Relaxed structures: Sn5Ge2Si5

In Sn5Ge2Si5, one Si atom in 10 (site 4 of 5) was replaced by Ga or As. All runs used one cell of 24 atoms, in which the atoms and the lattice relaxed.

Ga substituting for Si (site 4 of 5) in Sn5Ge2Si5 (Pmm2), 1 in 10, relaxed in PBEsol (VASP):
24
Lattice="-4.1667 4.178 0 -4.1667 -4.178 0 4.1667 0 18.0501" pbc="T T T"
Sn -2.083 -2.089 0.041
Sn -2.083 2.089 0.041
Si -4.167 -2.07 1.579
Si -4.167 2.07 1.579
Si -4.167 0 2.837
Si 0 0 2.802
Ge -6.26 0 4.133
Ge -2.074 0 4.133
Sn -2.083 -2.089 5.701
Sn -2.083 2.089 5.701
Sn -4.167 -2.076 7.548
Sn -4.167 2.076 7.548
Si 0 0 9.026
Si -4.167 0 9.067
Sn -2.065 0 10.594
Sn 2.065 0 10.594
Ge -2.083 -2.089 12.175
Ge -2.083 2.089 12.175
Sn 0 -2.082 13.756
Sn 0 2.082 13.756
Si -4.167 0 15.313
Ga 0 0 15.354
Si -2.121 0 16.549
Si 2.121 0 16.549

As substituting for Si (site 4 of 5) in Sn5Ge2Si5 (Pmm2), 1 in 10, relaxed in PBEsol (VASP):
24
Lattice="-4.23 4.2133 0 -4.23 -4.2133 0 4.23 0 17.7214" pbc="T T T"
Sn -2.115 -2.107 0.069
Sn -2.115 2.107 0.069
Si -4.23 -2.104 1.569
Si -4.23 2.104 1.569
Si -4.23 0 2.771
Si 0 0 2.767
Ge -6.346 0 4.043
Ge -2.114 0 4.043
Sn -2.115 -2.107 5.599
Sn -2.115 2.107 5.599
Sn -4.23 -2.106 7.379
Sn -4.23 2.106 7.379
Si -4.23 0 8.878
Si 0 0 8.877
Sn -2.117 0 10.378
Sn 2.117 0 10.378
Ge -2.115 -2.107 11.945
Ge -2.115 2.107 11.945
Sn 0 -2.177 13.486
Sn 0 2.177 13.486
Si -4.23 0 15.079
As 0 0 15.051
Si -2.17 0 16.29
Si 2.17 0 16.29
